Tetragonal Sr2CdPBi from first principles

This crystal was derived from Sr2CaPBi (P4/mmm) by replacing Ca by Cd.

Method
Structure relaxed by r2SCAN in the program VASP. Also run on that structure: the hybrid HSE06 (VASP). Relaxed separately: PBEsol (VASP) and the machine-learned potential PET-MAD-S 1.6.

Computing times, on virtual CPUs of a shared AMD EPYC server
Method | k-points | One run
r2SCAN (VASP) | 7×7×7 | 3.1 min on 2 CPUs
PBEsol (VASP) | 7×7×7 | 2.1 min on 1 CPU
TM (VASP) | 7×7×7 | 7.6 min on 12 CPUs
HSE06 (VASP) | 6×6×6 | 7.5 min on 16 CPUs
PET-MAD-S 1.6 | n/a | under 1 s on 1 CPU
One run is the wall time to compute the 5-atom cell from scratch, at fixed geometry with those k-points, plus any analysis of its bands, orbitals and charges, which differs between methods. HSE06 (VASP) takes its exact exchange from every second k-point along each axis.

A machine-learned potential finds that this structure, once disturbed, distorts and gains at least 87 meV per atom. The formation energy's elemental references include orthorhombic P. HSE06 tends to make a metal's bands too wide and its moments too large, so a GGA is often nearer to measurement. The density of states is a broadened average over interpolated bands, and can be 20% or more from the value at the Fermi level itself.

Structure
data_Sr2CdPBi
_symmetry_space_group_name_H-M 'P4/mmm'
_symmetry_Int_Tables_number 123
_cell_length_a 5.85
_cell_length_b 5.85
_cell_length_c 4.878
_cell_angle_alpha 90
_cell_angle_beta 90
_cell_angle_gamma 90
loop_
_atom_site_label
_atom_site_fract_x
_atom_site_fract_y
_atom_site_fract_z
P1 0 0 0.5
Cd1 0 0 0
Sr1 0 0.5 0.5
Bi1 0.5 0.5 0

Properties
Property | r2SCAN | HSE06 | PBEsol | PET-MAD-S 1.6
Formation energy (eV/atom) | −0.779 | n/a | −0.631 | −0.783
Volume per atom (Å³) | 33.39 | n/a | 32.28 | 33.36
Bulk modulus (GPa) | n/a | n/a | n/a | 36
Density of states at E_F (states/eV per atom) | 0.21 | 0.13 | 0.25 | n/a

It has no band gap in r2SCAN. It has none in HSE06 either.

Stability
At 0 K, PET-MAD-S 1.6 finds it unstable, with imaginary vibration at the zone centre (down to 51i cm⁻¹).